Relaxed structures: Fe3Co4Si

The Fe and Si atoms of Fe3Co4Si were arranged in different patterns on the sites that they share. All patterns used one cell of 16 atoms with 8 of these sites, and the atoms and the lattice relaxed.

Fe3Co4Si (P4/mmm), spin-polarized, relaxed in r2SCAN (VASP):
{"group": "P4/mmm", "cell": {"a": 3.987, "c": 5.638}, "sites": [["Co", "4i", 0, 0.5, 0.2511], ["Fe", "1a", 0, 0, 0], ["Fe", "1b", 0, 0, 0.5], ["Fe", "1c", 0.5, 0.5, 0], ["Si", "1d", 0.5, 0.5, 0.5]]}

Fe3Co4Si (P4/mmm), spin-polarized, relaxed in PBEsol (VASP):
{"group": "P4/mmm", "cell": {"a": 3.899, "c": 5.664}, "sites": [["Co", "4i", 0, 0.5, 0.2563], ["Fe", "1a", 0, 0, 0], ["Fe", "1b", 0, 0, 0.5], ["Fe", "1c", 0.5, 0.5, 0], ["Si", "1d", 0.5, 0.5, 0.5]]}

Fe3Co4Si (I41/amd), spin-polarized, relaxed in PBEsol (VASP):
{"group": "I4_1/amd", "origin": 2, "cell": {"a": 5.583, "c": 11.059}, "sites": [["Co", "16f", 0.2415, 0, 0.5], ["Fe", "4a", 0, 0.25, 0.875], ["Fe", "8e", 0, 0.25, 0.1196], ["Si", "4b", 0, 0.25, 0.375]]}

Fe3Co4Si (I4/mmm), spin-polarized, relaxed in r2SCAN (VASP):
{"group": "I4/mmm", "cell": {"a": 5.623, "c": 11.35}, "sites": [["Co", "8f", 0.25, 0.25, 0.25], ["Co", "8h", 0.2472, 0.2472, 0], ["Fe", "4e", 0, 0, 0.3765], ["Fe", "8g", 0, 0.5, 0.1247], ["Si", "4e", 0, 0, 0.1288]]}

Fe3Co4Si (I4/mmm), spin-polarized, relaxed in PBEsol (VASP):
{"group": "I4/mmm", "cell": {"a": 5.562, "c": 11.159}, "sites": [["Co", "8f", 0.25, 0.25, 0.25], ["Co", "8h", 0.2409, 0.2409, 0], ["Fe", "4e", 0, 0, 0.3808], ["Fe", "8g", 0, 0.5, 0.1242], ["Si", "4e", 0, 0, 0.1321]]}

Fe3Co4Si (Cmmm), spin-polarized, relaxed in r2SCAN (VASP):
{"group": "Cmmm", "cell": {"a": 5.621, "b": 11.276, "c": 2.832}, "sites": [["Co", "8q", 0.248, 0.3757, 0.5], ["Fe", "2a", 0, 0, 0], ["Fe", "4i", 0, 0.2498, 0], ["Si", "2b", 0, 0.5, 0]]}

Fe3Co4Si (Cmmm), spin-polarized, relaxed in PBEsol (VASP):
{"group": "Cmmm", "cell": {"a": 5.524, "b": 11.126, "c": 2.805}, "sites": [["Co", "8q", 0.2436, 0.3775, 0.5], ["Fe", "2a", 0, 0, 0], ["Fe", "4i", 0, 0.2468, 0], ["Si", "2b", 0, 0.5, 0]]}
